Relaxed structures: In5GaS6

In a sheet of In5GaS6, one In atom in 15 (site 2 of 3) was replaced by Zn or Ge. All runs used one cell of 36 atoms, in which the atoms and the in-plane lattice relaxed.

Zn substituting for In (site 2 of 3) in a sheet of In5GaS6, 1 in 15, relaxed in PBEsol:
36
Lattice="-11.4123 0 0 5.7062 -9.8834 0 0 0 18.0008" pbc="T T F"
S -5.589 -7.755 6.433
S -2.02 -7.755 6.433
S 1.902 -7.558 6.449
S -7.72 -4.457 6.449
S 0.111 -4.457 6.449
S -9.51 -0.963 6.433
S -3.804 -4.246 6.62
S -5.579 -1.172 6.62
S -2.029 -1.172 6.62
Ga -3.804 -8.785 7.541
Ga 1.902 -5.491 7.536
In -0.011 -8.737 7.622
In 3.815 -8.737 7.622
In -5.742 -5.525 7.622
In -1.866 -5.525 7.622
In -7.656 -2.211 7.622
In 0.048 -2.211 7.622
Ga -3.804 -2.196 7.777
In -3.804 -8.785 10.192
In 1.902 -5.491 10.18
Zn -3.804 -2.196 10.346
In -0.001 -8.758 10.377
In 3.805 -8.758 10.377
In -5.729 -5.505 10.377
In -1.879 -5.505 10.377
In -7.632 -2.209 10.377
In 0.024 -2.209 10.377
S -3.804 -4.282 11.35
S -5.61 -1.154 11.35
S -1.998 -1.154 11.35
S -5.652 -7.718 11.54
S -1.956 -7.718 11.54
S 1.902 -7.623 11.529
S -7.664 -4.425 11.529
S 0.055 -4.425 11.529
S -9.51 -1.036 11.54

Ge substituting for In (site 2 of 3) in a sheet of In5GaS6, 1 in 15, spin-polarized, relaxed in PBEsol:
36
Lattice="-11.4051 0 0 5.7025 -9.8771 0 0 0 18.0008" pbc="T T F"
S -5.59 -7.747 6.47
S -2.013 -7.747 6.47
S 1.901 -7.552 6.468
S -7.717 -4.455 6.468
S 0.113 -4.455 6.468
S -3.802 -4.273 6.497
S -5.602 -1.156 6.497
S -2.002 -1.156 6.497
S -9.504 -0.968 6.47
Ga -3.802 -8.78 7.563
In -0.001 -8.77 7.61
In 3.803 -8.77 7.61
In -5.711 -5.493 7.61
In -1.893 -5.493 7.61
Ga 1.901 -5.487 7.557
In -7.613 -2.199 7.61
Ga -3.802 -2.195 7.604
In 0.009 -2.199 7.61
In -3.802 -8.78 10.207
In 1.901 -5.487 10.204
Ge -3.802 -2.195 10.317
In 0.003 -8.762 10.372
In 3.798 -8.762 10.372
In -5.719 -5.493 10.372
In -1.884 -5.493 10.372
In -7.617 -2.207 10.372
In 0.014 -2.207 10.372
S -5.656 -7.709 11.545
S -1.947 -7.709 11.545
S 1.901 -7.631 11.543
S -7.648 -4.416 11.543
S 0.045 -4.416 11.543
S -3.802 -4.271 11.472
S -5.6 -1.157 11.472
S -2.004 -1.157 11.472
S -9.504 -1.044 11.545
